Relaxed structures: VNiP

Films of VNiP with (110) faces were cut to different thicknesses. Each has the bulk's composition, and bare surfaces. Indices refer to the conventional cell of the ordered crystal (F-43m). The in-plane lattice was held at the bulk's, and all atoms relaxed.

The (110) surface of VNiP (F-43m), 3.8 Å film, spin-polarized, relaxed in PBEsol (VASP):
6
Lattice="5.3797 0 0 0 3.804 0 0 0 14.902" pbc="T T F"
Ni 4.059 0 6.481
V 2.647 1.902 6.538
P 0.018 1.902 6.586
P 2.708 0 8.316
V 5.337 0 8.364
Ni 1.37 1.902 8.422

The (110) surface of VNiP (F-43m), 5.7 Å film, spin-polarized, relaxed in PBEsol (VASP):
9
Lattice="5.3797 0 0 0 3.804 0 0 0 16.804" pbc="T T F"
P 0.02 1.902 6.481
V 2.617 1.902 6.463
Ni 4.044 0 6.641
V 0.087 0 8.402
P 2.678 0 8.402
Ni 1.357 1.902 8.402
Ni 4.044 0 10.163
P 0.02 1.902 10.323
V 2.617 1.902 10.341

The (110) surface of VNiP (F-43m), 7.6 Å film, spin-polarized, relaxed in PBEsol (VASP):
12
Lattice="5.3797 0 0 0 3.804 0 0 0 18.7061" pbc="T T F"
P 0.03 1.902 6.532
V 2.554 1.902 6.488
Ni 4.076 0 6.611
P 2.67 0 8.31
V 0.077 0 8.376
Ni 1.352 1.902 8.566
Ni 4.042 0 10.14
V 2.767 1.902 10.33
P 5.36 1.902 10.396
Ni 1.387 1.902 12.095
P 2.719 0 12.174
V 5.244 0 12.218

The (110) surface of VNiP (F-43m), 9.5 Å film, spin-polarized, relaxed in PBEsol (VASP):
15
Lattice="5.3797 0 0 0 3.804 0 0 0 20.6081" pbc="T T F"
P 0.017 1.902 6.514
V 2.575 1.902 6.474
Ni 4.041 0 6.627
V 0.057 0 8.393
P 2.681 0 8.371
Ni 1.34 1.902 8.482
Ni 4.091 0 10.304
V 2.74 1.902 10.304
P 5.371 1.902 10.304
Ni 1.34 1.902 12.126
V 0.057 0 12.215
P 2.681 0 12.237
Ni 4.041 0 13.981
P 0.017 1.902 14.094
V 2.575 1.902 14.134
